Nb4AlB (P4/mcc)

The starting structure is a calculated one from the Alexandria database (agm005878832).

How was it computed?
Our DFT code relaxed the cell in r2SCAN, with our DFT code's soft PAW datasets, plane waves to 500 eV, Gaussian smearing of 0.1 eV. That geometry also served for the hybrid HSE06 (our DFT code). A copy was also relaxed with PBEsol (our DFT code) and the machine-learned potential MACE-MPA-0.

Computing times, on virtual CPUs of a shared AMD EPYC server
Method | k-points | One run
r2SCAN (our DFT code) | 5×5×6 | 46 s on 1 CPU
r2SCAN (VASP) | 5×5×6 | not given
PBEsol (our DFT code) | 5×5×6 | 28 s on 1 CPU
r2SCAN+rVV10 (our DFT code) | 5×5×6 | 30 s on 1 CPU
HSE06 (our DFT code) | 5×5×6 | 55 s on 4 CPUs
HSE12 (our DFT code) | 5×5×6 | 1.7 min on 4 CPUs
MACE-MPA-0 | n/a | under 1 s on 1 CPU
One run is the wall time to compute the 12-atom cell from scratch, at fixed geometry with those k-points, plus any analysis of its bands, orbitals and charges, which differs between methods.

HSE06 tends to make a metal's bands too wide and its moments too large, so a GGA is often nearer to measurement. The density of states is a broadened average over interpolated bands, and can be 20% or more from the value at the Fermi level itself.

Where are the atoms?
The crystal is tetragonal (P4/mcc). Its primitive cell in POSCAR format:
Nb4AlB
1.0
6.0576 0 0
0 6.0576 0
0 0 5.0846
B Al Nb
2 2 8
Direct
0.5 0.5 0.25
0.5 0.5 0.75
0 0 0.25
0 0 0.75
0.1842 0.3641 0
0.8158 0.6359 0
0.6359 0.1842 0
0.3641 0.8158 0
0.1842 0.6359 0.5
0.8158 0.3641 0.5
0.6359 0.8158 0.5
0.3641 0.1842 0.5

What does the calculation predict?
Property | r2SCAN | HSE06 | PBEsol | MACE-MPA-0
Formation energy (eV/atom) | −0.418 | n/a | −0.375 | −0.357
Volume per atom (Å³) | 15.55 | n/a | 15.23 | 15.87
Bulk modulus (GPa) | n/a | n/a | 192 | 199
Density of states within 0.4 eV of E_F (states/eV per atom) | 0.54 | 0.44 | 0.57 | n/a
Shear modulus (GPa) | n/a | n/a | 106 | 81
Debye temperature from elasticity (K) | n/a | n/a | 505 | 447

It has no band gap in r2SCAN, and the states at the Fermi level are mainly Nb d. It has none in HSE06 or HSE12 either.

What is known of its stability?
At 0 K, PBEsol finds no imaginary vibration at the zone centre.